Relaxed structures: Ca4Pt3

One point defect at a time was put into Ca4Pt3: Ca vacancy (5-fold site); Pt vacancy (site 2 of 2); Pt interstitial. The perfect cell has 28 atoms. Its lattice was held, and the atoms relaxed.

A neutral Ca vacancy (5-fold site) in Ca4Pt3 (R-3m), 28-atom cell, relaxed in r2SCAN:
{"group": "R3m", "cell": {"a": 9.799, "c": 24.005}, "sites": [["Ca", "3a", 0, 0, 0.1258], ["Ca", "3a", 0, 0, 0.3781], ["Ca", "3a", 0, 0, 0.6241], ["Ca", "9b", 0.0154, 0.5077, 0.6202], ["Ca", "9b", 0.1676, 0.3353, 0.7066], ["Ca", "9b", 0.1678, 0.3356, 0.2086], ["Ca", "9b", 0.1804, 0.3607, 0.4624], ["Pt", "3a", 0, 0, 0.0041], ["Pt", "3a", 0, 0, 0.252], ["Pt", "3a", 0, 0, 0.7413], ["Pt", "9b", 0.0068, 0.5034, 0.0011], ["Pt", "9b", 0.0138, 0.5069, 0.2505], ["Pt", "9b", 0.167, 0.334, 0.0838]]}

A neutral Ca vacancy (5-fold site) in Ca4Pt3 (R-3m), 28-atom cell, relaxed in PBEsol:
{"group": "R3m", "cell": {"a": 9.714, "c": 23.725}, "sites": [["Ca", "3a", 0, 0, 0.3767], ["Ca", "3a", 0, 0, 0.6207], ["Ca", "3a", 0, 0, 0.8741], ["Ca", "9b", 0.0022, 0.5011, 0.6263], ["Ca", "9b", 0.0025, 0.5012, 0.125], ["Ca", "9b", 0.0289, 0.5144, 0.8706], ["Ca", "9b", 0.174, 0.348, 0.7135], ["Pt", "3a", 0, 0, 0.2597], ["Pt", "3a", 0, 0, 0.7465], ["Pt", "3a", 0, 0, 0.9963], ["Pt", "9b", 0.0003, 0.5002, 0.2509], ["Pt", "9b", 0.1699, 0.3398, 0.3323], ["Pt", "9b", 0.1734, 0.3467, 0.0818]]}

A neutral Pt vacancy (site 2 of 2) in Ca4Pt3 (R-3m), 28-atom cell, relaxed in r2SCAN:
{"group": "R3m", "cell": {"a": 9.799, "c": 24.005}, "sites": [["Ca", "3a", 0, 0, 0.1247], ["Ca", "3a", 0, 0, 0.372], ["Ca", "3a", 0, 0, 0.6247], ["Ca", "3a", 0, 0, 0.8791], ["Ca", "9b", 0.0003, 0.5001, 0.3741], ["Ca", "9b", 0.001, 0.5005, 0.625], ["Ca", "9b", 0.0023, 0.5012, 0.8759], ["Ca", "9b", 0.0196, 0.5098, 0.1254], ["Pt", "3a", 0, 0, 0.0014], ["Pt", "3a", 0, 0, 0.2496], ["Pt", "9b", 0.0003, 0.5001, 0.2495], ["Pt", "9b", 0.0014, 0.5007, 0.7495], ["Pt", "9b", 0.1667, 0.3334, 0.3339]]}

A neutral Pt vacancy (site 2 of 2) in Ca4Pt3 (R-3m), 28-atom cell, relaxed in PBEsol:
{"group": "R3m", "cell": {"a": 9.714, "c": 23.725}, "sites": [["Ca", "3a", 0, 0, 0.1212], ["Ca", "3a", 0, 0, 0.3754], ["Ca", "3a", 0, 0, 0.6275], ["Ca", "3a", 0, 0, 0.8751], ["Ca", "9b", 0.1672, 0.3344, 0.9587], ["Ca", "9b", 0.1672, 0.3345, 0.7089], ["Ca", "9b", 0.1679, 0.3357, 0.4577], ["Ca", "9b", 0.1767, 0.3534, 0.2077], ["Pt", "3a", 0, 0, 0.7494], ["Pt", "3a", 0, 0, 0.9985], ["Pt", "9b", 0.1669, 0.3338, 0.0829], ["Pt", "9b", 0.1673, 0.3345, 0.3332], ["Pt", "9b", 0.1674, 0.3349, 0.5849]]}

A neutral Pt interstitial in Ca4Pt3 (R-3m), 28-atom cell, relaxed in r2SCAN:
{"group": "R-3m", "cell": {"a": 9.799, "c": 24.005}, "sites": [["Ca", "6c", 0, 0, 0.1243], ["Ca", "6c", 0, 0, 0.376], ["Ca", "18h", 0.0018, 0.5009, 0.1257], ["Ca", "18h", 0.0028, 0.5014, 0.6249], ["Pt", "3a", 0, 0, 0], ["Pt", "3b", 0, 0, 0.5], ["Pt", "6c", 0, 0, 0.2497], ["Pt", "9d", 0, 0.5, 0.5], ["Pt", "18h", 0.0002, 0.5001, 0.2501]]}

A neutral Pt interstitial in Ca4Pt3 (R-3m), 28-atom cell, relaxed in PBEsol:
{"group": "R-3m", "cell": {"a": 9.714, "c": 23.725}, "sites": [["Ca", "6c", 0, 0, 0.1243], ["Ca", "6c", 0, 0, 0.3758], ["Ca", "18h", 0.0019, 0.5009, 0.1252], ["Ca", "18h", 0.0022, 0.5011, 0.6251], ["Pt", "3a", 0, 0, 0], ["Pt", "3b", 0, 0, 0.5], ["Pt", "6c", 0, 0, 0.2487], ["Pt", "9d", 0, 0.5, 0.5], ["Pt", "18h", 0.0014, 0.5007, 0.7507]]}
